Relaxed structures: CsKF2

Films of CsKF2 with (110) faces were cut to different thicknesses. Each has the bulk's composition, and bare surfaces. Indices refer to the conventional cell of the ordered crystal (P4/mmm). On the cubic axes of the simpler crystal in which K and Cs aren't told apart, (110) is of the type {100}. The in-plane lattice was held at the bulk's, and all atoms relaxed.

The (110) surface of CsKF2 (P4/mmm), 5.8 Å film, relaxed in PBE (Quantum ESPRESSO):
8
Lattice="5.8132 0 0 0 5.8395 0 0 0 15.9239" pbc="T T F"
Cs 0 2.92 6.313
F 0 0 6.623
K 2.907 0 6.7
F 2.907 2.92 6.685
F 2.907 0 9.239
K 2.907 2.92 9.224
F 0 2.92 9.301
Cs 0 0 9.611

The (110) surface of CsKF2 (P4/mmm), 8.8 Å film, relaxed in PBE (Quantum ESPRESSO):
12
Lattice="5.8132 0 0 0 5.8395 0 0 0 18.8478" pbc="T T F"
Cs 0 2.92 6.332
F 0 0 6.464
K 2.907 0 6.771
F 2.907 2.92 6.8
Cs 0 0 9.424
F 2.907 0 9.424
F 0 2.92 9.424
K 2.907 2.92 9.424
F 2.907 2.92 12.048
K 2.907 0 12.076
F 0 0 12.384
Cs 0 2.92 12.516

The (110) surface of CsKF2 (P4/mmm), 11.7 Å film, relaxed in PBE (Quantum ESPRESSO):
16
Lattice="5.8132 0 0 0 5.8395 0 0 0 21.7718" pbc="T T F"
Cs 0 2.92 6.313
F 0 0 6.507
K 2.907 0 6.837
F 2.907 2.92 6.861
F 0 2.92 9.313
Cs 0 0 9.456
F 2.907 0 9.496
K 2.907 2.92 9.466
K 2.907 0 12.305
Cs 0 2.92 12.316
F 2.907 2.92 12.276
F 0 0 12.459
F 2.907 0 14.911
K 2.907 2.92 14.935
F 0 2.92 15.265
Cs 0 0 15.458
